Relaxed structures: LiSe

In LiSe, every Se atom was replaced by S or Te. Each began in the structure of LiSe, and the atoms and the lattice relaxed within its symmetry.

LiSe (P-1), relaxed in HSE06 (VASP):
{"group": "P-1", "cell": {"a": 4.376, "b": 4.504, "c": 5.353, "alpha": 65.4, "beta": 73.59, "gamma": 61.76}, "sites": [["Li", "2i", 0.2545, 0.8491, 0.7554], ["Se", "2i", 0.4141, 0.8113, 0.2198]]}

LiSe (P-1), relaxed in r2SCAN (VASP):
{"group": "P-1", "cell": {"a": 4.367, "b": 4.508, "c": 5.345, "alpha": 65.6, "beta": 73.64, "gamma": 61.92}, "sites": [["Li", "2i", 0.2562, 0.8509, 0.7517], ["Se", "2i", 0.4127, 0.8103, 0.2213]]}

LiSe (P-1), relaxed in LDA (GPAW):
{"group": "P-1", "cell": {"a": 4.271, "b": 4.427, "c": 5.207, "alpha": 65.03, "beta": 83.01, "gamma": 62.5}, "sites": [["Li", "2i", 0.2542, 0.6047, 0.2489], ["Se", "2i", 0.412, 0.0298, 0.7709]]}

LiS (P-1), relaxed in HSE06 (VASP) (doubtful: two programs disagree under PBEsol):
{"group": "P-1", "cell": {"a": 4.141, "b": 4.271, "c": 5.033, "alpha": 66.22, "beta": 72.69, "gamma": 61.85}, "sites": [["Li", "2i", 0.2574, 0.8352, 0.7519], ["S", "2i", 0.4152, 0.8306, 0.2018]]}

LiS (P-1), relaxed in r2SCAN (VASP) (doubtful: two programs disagree under PBEsol):
{"group": "P-1", "cell": {"a": 4.133, "b": 4.287, "c": 5.009, "alpha": 66.28, "beta": 72.95, "gamma": 61.76}, "sites": [["Li", "2i", 0.2589, 0.8357, 0.7507], ["S", "2i", 0.4165, 0.8287, 0.2039]]}

LiS (P-1), relaxed in LDA (GPAW):
{"group": "P-1", "cell": {"a": 4.074, "b": 4.209, "c": 4.9, "alpha": 64.7, "beta": 83.28, "gamma": 61.86}, "sites": [["Li", "2i", 0.2498, 0.5996, 0.251], ["S", "2i", 0.421, 0.0269, 0.7866]]}

LiTe (P-1), relaxed in HSE06 (VASP):
{"group": "P-1", "cell": {"a": 4.753, "b": 4.904, "c": 5.927, "alpha": 66.05, "beta": 74.57, "gamma": 61.28}, "sites": [["Li", "2i", 0.2609, 0.8542, 0.7532], ["Te", "2i", 0.4094, 0.8035, 0.2308]]}

LiTe (P-1), relaxed in PBEsol (VASP):
{"group": "P-1", "cell": {"a": 4.7, "b": 4.886, "c": 5.839, "alpha": 66.0, "beta": 74.97, "gamma": 61.81}, "sites": [["Li", "2i", 0.264, 0.8564, 0.7494], ["Te", "2i", 0.4058, 0.7982, 0.2356]]}

LiTe (P-1), relaxed in r2SCAN (VASP):
{"group": "P-1", "cell": {"a": 4.773, "b": 4.914, "c": 5.928, "alpha": 66.43, "beta": 74.81, "gamma": 61.25}, "sites": [["Li", "2i", 0.2605, 0.8537, 0.7542], ["Te", "2i", 0.4081, 0.8045, 0.2316]]}

LiTe (P-1), relaxed in LDA (GPAW):
{"group": "P-1", "cell": {"a": 4.614, "b": 4.805, "c": 5.768, "alpha": 66.17, "beta": 75.14, "gamma": 62.15}, "sites": [["Li", "2i", 0.2637, 0.8568, 0.747], ["Te", "2i", 0.4052, 0.7971, 0.2356]]}

LiS (P-1), held on the lattice of LiSe, relaxed in HSE06 (VASP):
{"group": "P-1", "cell": {"a": 4.371, "b": 4.507, "c": 5.354, "alpha": 65.41, "beta": 73.62, "gamma": 61.82}, "sites": [["Li", "2i", 0.2538, 0.8194, 0.7794], ["S", "2i", 0.4134, 0.8391, 0.1896]]}

LiS (P-1), held on the lattice of LiSe, relaxed in PBEsol (VASP):
{"group": "P-1", "cell": {"a": 4.339, "b": 4.484, "c": 5.263, "alpha": 65.01, "beta": 83.06, "gamma": 62.4}, "sites": [["Li", "2i", 0.251, 0.5987, 0.23], ["S", "2i", 0.4173, 0.0268, 0.8033]]}

LiS (P-1), held on the lattice of LiSe, relaxed in r2SCAN (VASP):
{"group": "P-1", "cell": {"a": 4.376, "b": 4.519, "c": 5.338, "alpha": 65.64, "beta": 73.66, "gamma": 61.75}, "sites": [["Li", "2i", 0.2535, 0.823, 0.7769], ["S", "2i", 0.4155, 0.8376, 0.1922]]}

LiS (P-1), held on the lattice of LiSe, relaxed in LDA (GPAW):
{"group": "P-1", "cell": {"a": 4.276, "b": 4.427, "c": 5.207, "alpha": 65.04, "beta": 82.94, "gamma": 62.39}, "sites": [["Li", "2i", 0.2506, 0.5983, 0.2336], ["S", "2i", 0.4181, 0.0268, 0.8004]]}
